Hexagonal ScFe3Mn3Sn6 from first principles

The starting structure is that of ScFe6Sn6 (P6/mmm), with half of the Fe replaced by Mn in one ordered arrangement.

How was it computed?
We optimised the atoms and lattice with plane-wave PBE in Quantum ESPRESSO, keeping the symmetry. For comparison we relaxed it with the machine-learned potential SevenNet-0.

Computing times, on virtual CPUs of a shared server
Method | k-points | One run
PBE (Quantum ESPRESSO) | 7×7×4 | 5.7 min on 16 CPUs
SevenNet-0 | n/a | under 1 s on 1 CPU
One run is the wall time to compute the 13-atom cell from scratch, at fixed geometry with those k-points, plus any analysis of its bands, orbitals and charges, which differs between methods.

The formation energy's elemental references include antiferromagnetic fcc Mn. Bulk ScFe3Mn3Sn6 was computed with parallel spins. At its relaxed geometry under PBE, one antiparallel start ends about 120 meV per magnetic atom higher, and no other order was tried. The k-mesh alone can make changes of about 3% in the density of states, so its trend here is hardly resolved. A review of the runs doubts the density of states, as the average over energy may be far from the value at the Fermi level itself, and can even change the other way.

Where are the atoms?
The crystal is hexagonal (P6mm). Its primitive cell in extended XYZ format, in Å:
13
Lattice="2.703 4.6818 0 -5.4061 0 0 0 0 8.9548" pbc="T T T"
Sc 0 0 0.004
Mn -1.352 2.341 6.745
Mn 1.352 2.341 6.745
Mn -2.703 0 6.745
Fe -1.352 2.341 2.211
Fe 1.352 2.341 2.211
Fe -2.703 0 2.211
Sn 0 3.121 0.002
Sn -2.703 1.561 0.002
Sn 0 3.121 4.466
Sn -2.703 1.561 4.466
Sn 0 0 6.006
Sn 0 0 2.959

What does the calculation predict?
Property | Method and value
Formation energy (eV/atom) | PBE gives −0.101, SevenNet-0 gives −0.149
Spin moment per atom (μB) | PBE gives 1.07
Volume per atom (Å³) | PBE gives 17.43, SevenNet-0 gives 17.51
Bulk modulus (GPa) | SevenNet-0 gives 94

It has no band gap in PBE, and the states at the Fermi level are mainly Fe d and Mn d.

What is known of its stability?
At 0 K, SevenNet-0 finds no imaginary vibration in a supercell of 52 atoms.